Tetragonal Ag2Ni3Zn from first principles

This crystal was derived from Mg2Pd3Zn (P4/mmm) by replacing Mg by Ag, then replacing Pd by Ni.

Method
r2SCAN: meta-GGA DFT (our DFT code), gave the structure
HSE06: hybrid DFT (our DFT code), relaxed for itself
PBEsol: plane-wave DFT (our DFT code), relaxed for itself

Computing times, on virtual CPUs of a shared AMD EPYC server
Method | k-points | One run
r2SCAN (our DFT code) | 13×13×4 | 76 s on 1 CPU
PBEsol (our DFT code) | 13×13×4 | 44 s on 1 CPU
r2SCAN+rVV10 (our DFT code) | 13×13×4 | 28 s on 1 CPU
HSE06 (our DFT code) | 11×11×3 | 42 s on 4 CPUs
HISS+SOC (our DFT code) | 11×11×3 | 69 s on 16 CPUs
One run is the wall time to compute the 6-atom cell from scratch, at fixed geometry with those k-points, plus any analysis of its bands, orbitals and charges, which differs between methods.

The properties listed below are for a state with no moment on Ni. HSE06 tends to make a metal's bands too wide and its moments too large, so a GGA is often nearer to measurement. The density of states is a broadened average over interpolated bands, and can be 20% or more from the value at the Fermi level itself.

Structure
The crystal is tetragonal (P4/mmm). Its primitive cell in POSCAR format:
Ag2Ni3Zn
1.0
2.7553 0 0
0 2.7553 0
0 0 10.2788
Ag Zn Ni
2 1 3
Direct
0 0 0.1764
0 0 0.8236
0 0 0.5
0.5 0.5 0
0.5 0.5 0.3561
0.5 0.5 0.6439

Properties
Property | Method and value
Formation energy (eV/atom) | r2SCAN gives 0.141, HSE06 gives 0.165, PBEsol gives 0.089
Volume per atom (Å³) | r2SCAN gives 13.01, HSE06 gives 13.23, PBEsol gives 12.78
Bulk modulus (GPa) | HSE06 gives 136, PBEsol gives 165
Density of states at E_F (states/eV per atom) | r2SCAN gives 0.83, HSE06 gives 0.27, PBEsol gives 0.91
Shear modulus (GPa) | HSE06 gives 48, PBEsol gives 49
Debye temperature from elasticity (K) | HSE06 gives 316, PBEsol gives 321

It has no band gap in r2SCAN, and the states at the Fermi level are mainly Ni d. It has none in HSE06 or HISS+SOC either. Local-orbital LDA in the program SIESTA has no result, as it relaxes the crystal to another structure.

Stability
At 0 K, r2SCAN finds no imaginary vibration at the zone centre. In r2SCAN it is unstable against its elements.